Crystal record: HfNbO4 (P4/mmm)

This crystal was modelled from HfZrO4 (P4/mmm; itself made from ZrO2 by substitution) by replacing Zr by Nb.

How was it computed?
The geometry is from PBE (Quantum ESPRESSO, 80 Ry cutoff) under symmetry constraints. Values from the machine-learned potential MACE-MPA-0 and PBEsol (VASP) follow a separate relaxation.

Computing times, on virtual CPUs of a shared server
Method | k-points | One run
PBE (Quantum ESPRESSO) | 11×11×8 | 1.8 min on 4 CPUs
PBEsol (VASP) | 11×11×8 | not given
SCAN (VASP) | 11×11×8 | not given
MACE-MPA-0 | n/a | under 1 s on 1 CPU
One run is the wall time to compute the 6-atom cell from scratch, at fixed geometry with those k-points, plus any analysis of its bands, orbitals and charges, which differs between methods.

The density of states is a broadened average over interpolated bands, and can be 20% or more from the value at the Fermi level itself.

Where are the atoms?
Tetragonal, P4/mmm (No. 123), with a = 3.573 Å, c = 5.010 Å
O 4i (0, 1/2, 0.253)
Nb 1d (1/2, 1/2, 1/2)
Hf 1a (0, 0, 0)

What does the calculation predict?
Formation energy (eV/atom): PBE gives −2.817, MACE-MPA-0 gives −3.039, PBEsol gives −3.024
Volume per atom (Å³): PBE gives 10.66, MACE-MPA-0 gives 10.77, PBEsol gives 10.32
Bulk modulus (GPa): MACE-MPA-0 gives 273
Density of states at E_F (states/eV per atom): PBE gives 0.78, PBEsol gives 0.73

It has no band gap in PBE, and the states at the Fermi level are mainly Nb d.

What is known of its stability?
At 0 K, MACE-MPA-0 finds it unstable, with imaginary vibration at the zone centre (down to 167i cm⁻¹).